Computed properties of Ru2Ge (P-62m)

Ru2Ge was derived from Pt2Ge (P-62m) by replacing Pt by Ru.

How was it computed?
Structure relaxed by r2SCAN in our DFT code. Relaxed separately: the hybrid HSE06 (our DFT code) and PBEsol (our DFT code).

Computing times, on virtual CPUs of a shared AMD EPYC server
Method | k-points | One run
r2SCAN (our DFT code) | 5×5×9 | 49 s on 1 CPU
r2SCAN (GPAW) | 5×5×9 | not given
PBEsol (our DFT code) | 5×5×9 | 27 s on 1 CPU
r2SCAN (our DFT code, second run) | 5×5×9 | 25 s on 1 CPU
SCAN+rVV10 (VASP) | 5×5×9 | not given
HSE06 (our DFT code) | 5×5×9 | 54 s on 6 CPUs
HISS+SOC (our DFT code) | 5×5×9 | 3.4 min on 16 CPUs
One run is the wall time to compute the 9-atom cell from scratch, at fixed geometry with those k-points, plus any analysis of its bands, orbitals and charges, which differs between methods.

The cell's proportions changed by 22% as it relaxed. HSE06 tends to make a metal's bands too wide and its moments too large, so a GGA is often nearer to measurement. The density of states is a broadened average over interpolated bands, and can be 20% or more from the value at the Fermi level itself.

What does the calculation predict?
Property | Method and value
Formation energy (eV/atom) | r2SCAN gives 0.044, HSE06 gives −0.077, PBEsol gives 0.038
Volume per atom (Å³) | r2SCAN gives 14.26, HSE06 gives 14.02, PBEsol gives 14.07
Bulk modulus (GPa) | r2SCAN gives 242, HSE06 gives 259, PBEsol gives 249
Density of states at E_F (states/eV per atom) | r2SCAN gives 0.75, HSE06 gives 0.29, PBEsol gives 0.89
Shear modulus (GPa) | r2SCAN gives 86, HSE06 gives 107, PBEsol gives 86
Debye temperature from elasticity (K) | r2SCAN gives 391, HSE06 gives 433, PBEsol gives 390

It has no band gap in r2SCAN, and the states at the Fermi level are mainly Ru d. It has none in HSE06 or HISS+SOC either.

What is known of its stability?
At 0 K, PBEsol finds no imaginary vibration at the zone centre, though the machine-learned potential MACE-MPA-0 finds a vibration that is very soft or unstable. In r2SCAN it is unstable against its elements.

Where are the atoms?
data_Ru2Ge
_symmetry_space_group_name_H-M 'P-62m'
_symmetry_Int_Tables_number 189
_cell_length_a 6.197
_cell_length_b 6.197
_cell_length_c 3.858
_cell_angle_alpha 90
_cell_angle_beta 90
_cell_angle_gamma 120
loop_
_atom_site_label
_atom_site_fract_x
_atom_site_fract_y
_atom_site_fract_z
Ge1 0 0 0
Ge2 0.3333 0.6667 0.5
Ru1 0 0.4064 0
Ru2 0 0.7469 0.5